Relaxed structures: Rb6ClBr5

In Rb6ClBr5, a fraction x of the Cl atoms was replaced by I. Every composition used one cell of 24 atoms with 2 of these sites, and the atoms and the lattice relaxed.

Rb12IClBr10 (C2/m), relaxed in PBEsol (VASP):
{"group": "C2/m", "cell": {"a": 18.308, "b": 8.177, "c": 11.533, "beta": 108.35}, "sites": [["Br", "2a", 0, 0, 0], ["Br", "2d", 0, 0.5, 0.5], ["Br", "4i", 0.1666, 0, 0.335], ["Br", "4i", 0.1666, 0.5, 0.8308], ["Br", "4i", 0.1666, 0, 0.8316], ["Br", "4i", 0.1676, 0.5, 0.3361], ["Cl", "2c", 0, 0, 0.5], ["I", "2b", 0, 0.5, 0], ["Rb", "8j", 0, 0.2426, 0.7422], ["Rb", "8j", 0.1657, 0.2478, 0.5819], ["Rb", "8j", 0.1694, 0.2451, 0.0857]]}

Rb6IBr5 (C2/m), relaxed in r2SCAN (VASP):
{"group": "C2/m", "cell": {"a": 11.891, "b": 8.376, "c": 9.329, "beta": 108.58}, "sites": [["Br", "2c", 0, 0, 0.5], ["Br", "4i", 0.1654, 0, 0.1671], ["Br", "4i", 0.1672, 0.5, 0.1638], ["I", "2d", 0, 0.5, 0.5], ["Rb", "4f", 0.25, 0.25, 0.5], ["Rb", "8j", 0.0852, 0.2443, 0.8406]]}

Rb6IBr5 (C2/m), relaxed in PBEsol (VASP):
{"group": "C2/m", "cell": {"a": 11.715, "b": 8.262, "c": 9.213, "beta": 108.53}, "sites": [["Br", "2c", 0, 0, 0.5], ["Br", "4i", 0.1659, 0, 0.1669], ["Br", "4i", 0.1669, 0.5, 0.1644], ["I", "2d", 0, 0.5, 0.5], ["Rb", "4f", 0.25, 0.25, 0.5], ["Rb", "8j", 0.0851, 0.2446, 0.8403]]}
